Relaxed structures: HfSi2

In HfSi2, every Hf atom was replaced by Ti, V or Nb. Each began in the structure of HfSi2, and the atoms and the lattice relaxed within its symmetry.

HfSi2 (P6222), relaxed in rVV10 (VASP):
{"group": "P6_222", "cell": {"a": 4.985, "c": 6.894}, "sites": [["Hf", "3c", 0, 0.5, "2/3"], ["Si", "6i", 0.1591, 0.3181, 0]]}

HfSi2 (P6222), relaxed in r2SCAN+rVV10 (VASP):
{"group": "P6_222", "cell": {"a": 4.929, "c": 6.816}, "sites": [["Hf", "3c", 0, 0.5, "2/3"], ["Si", "6i", 0.1585, 0.317, 0]]}

HfSi2 (P6222), relaxed in rMS-RPBEl (VASP):
{"group": "P6_222", "cell": {"a": 4.937, "c": 6.834}, "sites": [["Hf", "3c", 0, 0.5, "2/3"], ["Si", "6i", 0.1593, 0.3186, 0]]}

HfSi2 (P6222), relaxed in HISS (our DFT code):
{"group": "P6_222", "cell": {"a": 4.925, "c": 6.801}, "sites": [["Hf", "3c", 0, 0.5, "2/3"], ["Si", "6i", 0.1584, 0.3168, 0]]}

HfSi2 (P6222), relaxed in optB88-vdW (CP2K):
{"group": "P6_222", "cell": {"a": 4.985, "c": 6.877}, "sites": [["Hf", "3c", 0, 0.5, "2/3"], ["Si", "6i", 0.1599, 0.3198, 0]]}

TiSi2 (P6222), relaxed in rVV10 (VASP):
{"group": "P6_222", "cell": {"a": 4.743, "c": 6.603}, "sites": [["Si", "6i", 0.1621, 0.3242, 0], ["Ti", "3c", 0, 0.5, "2/3"]]}

TiSi2 (P6222), relaxed in r2SCAN+rVV10 (VASP):
{"group": "P6_222", "cell": {"a": 4.703, "c": 6.553}, "sites": [["Si", "6i", 0.1616, 0.3231, 0], ["Ti", "3c", 0, 0.5, "2/3"]]}

TiSi2 (P6222), relaxed in rMS-RPBEl (VASP):
{"group": "P6_222", "cell": {"a": 4.728, "c": 6.576}, "sites": [["Si", "6i", 0.1617, 0.3234, 0], ["Ti", "3c", 0, 0.5, "2/3"]]}

TiSi2 (P6222), relaxed in optB88-vdW (CP2K):
{"group": "P6_222", "cell": {"a": 4.756, "c": 6.604}, "sites": [["Si", "6i", 0.1624, 0.3249, 0], ["Ti", "3c", 0, 0.5, "2/3"]]}

VSi2 (P6222), relaxed in rVV10 (VASP):
{"group": "P6_222", "cell": {"a": 4.579, "c": 6.376}, "sites": [["Si", "6i", 0.1626, 0.3253, 0], ["V", "3c", 0, 0.5, "2/3"]]}

VSi2 (P6222), relaxed in r2SCAN+rVV10 (VASP):
{"group": "P6_222", "cell": {"a": 4.526, "c": 6.317}, "sites": [["Si", "6i", 0.1626, 0.3252, 0], ["V", "3c", 0, 0.5, "2/3"]]}

VSi2 (P6222), relaxed in rMS-RPBEl (VASP):
{"group": "P6_222", "cell": {"a": 4.552, "c": 6.345}, "sites": [["Si", "6i", 0.1627, 0.3254, 0], ["V", "3c", 0, 0.5, "2/3"]]}

VSi2 (P6222), relaxed in HSE06 (our DFT code):
{"group": "P6_222", "cell": {"a": 4.521, "c": 6.29}, "sites": [["Si", "6i", 0.1626, 0.3252, 0], ["V", "3c", 0, 0.5, "2/3"]]}

VSi2 (P6222), relaxed in HISS (our DFT code):
{"group": "P6_222", "cell": {"a": 4.49, "c": 6.254}, "sites": [["Si", "6i", 0.1626, 0.3253, 0], ["V", "3c", 0, 0.5, "2/3"]]}

VSi2 (P6222), relaxed in optB88-vdW (CP2K):
{"group": "P6_222", "cell": {"a": 4.591, "c": 6.372}, "sites": [["Si", "6i", 0.1628, 0.3257, 0], ["V", "3c", 0, 0.5, "2/3"]]}

NbSi2 (P6222), relaxed in rVV10 (VASP):
{"group": "P6_222", "cell": {"a": 4.847, "c": 6.645}, "sites": [["Nb", "3c", 0, 0.5, "2/3"], ["Si", "6i", 0.1586, 0.3171, 0]]}

NbSi2 (P6222), relaxed in rMS-RPBEl (VASP):
{"group": "P6_222", "cell": {"a": 4.792, "c": 6.589}, "sites": [["Nb", "3c", 0, 0.5, "2/3"], ["Si", "6i", 0.1591, 0.3183, 0]]}

NbSi2 (P6222), relaxed in HSE06 (our DFT code):
{"group": "P6_222", "cell": {"a": 4.781, "c": 6.558}, "sites": [["Nb", "3c", 0, 0.5, "2/3"], ["Si", "6i", 0.1588, 0.3176, 0]]}

NbSi2 (P6222), relaxed in HISS (our DFT code):
{"group": "P6_222", "cell": {"a": 4.766, "c": 6.53}, "sites": [["Nb", "3c", 0, 0.5, "2/3"], ["Si", "6i", 0.1584, 0.3168, 0]]}

VSi2 (P6222), held on the lattice of HfSi2, relaxed in r2SCAN (our DFT code):
{"group": "P6_222", "cell": {"a": 4.938, "c": 6.823}, "sites": [["Si", "6i", 0.1607, 0.3214, 0], ["V", "3c", 0, 0.5, "2/3"]]}

VSi2 (P6222), held on the lattice of HfSi2, relaxed in PBEsol (our DFT code):
{"group": "P6_222", "cell": {"a": 4.907, "c": 6.806}, "sites": [["Si", "6i", 0.162, 0.3241, 0], ["V", "3c", 0, 0.5, "2/3"]]}

VSi2 (P6222), held on the lattice of HfSi2, relaxed in rVV10 (VASP):
{"group": "P6_222", "cell": {"a": 4.985, "c": 6.894}, "sites": [["Si", "6i", 0.1617, 0.3234, 0], ["V", "3c", 0, 0.5, "2/3"]]}

VSi2 (P6222), held on the lattice of HfSi2, relaxed in r2SCAN+rVV10 (VASP):
{"group": "P6_222", "cell": {"a": 4.929, "c": 6.816}, "sites": [["Si", "6i", 0.1608, 0.3217, 0], ["V", "3c", 0, 0.5, "2/3"]]}

VSi2 (P6222), held on the lattice of HfSi2, relaxed in rMS-RPBEl (VASP):
{"group": "P6_222", "cell": {"a": 4.937, "c": 6.836}, "sites": [["Si", "6i", 0.1613, 0.3226, 0], ["V", "3c", 0, 0.5, "2/3"]]}

VSi2 (P6222), held on the lattice of HfSi2, relaxed in HSE06 (our DFT code):
{"group": "P6_222", "cell": {"a": 4.942, "c": 6.828}, "sites": [["Si", "6i", 0.1611, 0.3223, 0], ["V", "3c", 0, 0.5, "2/3"]]}

VSi2 (P6222), held on the lattice of HfSi2, relaxed in HISS (our DFT code):
{"group": "P6_222", "cell": {"a": 4.924, "c": 6.802}, "sites": [["Si", "6i", 0.1606, 0.3212, 0], ["V", "3c", 0, 0.5, "2/3"]]}

VSi2 (P6222), held on the lattice of HfSi2, relaxed in optB88-vdW (CP2K):
{"group": "P6_222", "cell": {"a": 4.985, "c": 6.878}, "sites": [["Si", "6i", 0.1626, 0.3251, 0], ["V", "3c", 0, 0.5, "2/3"]]}
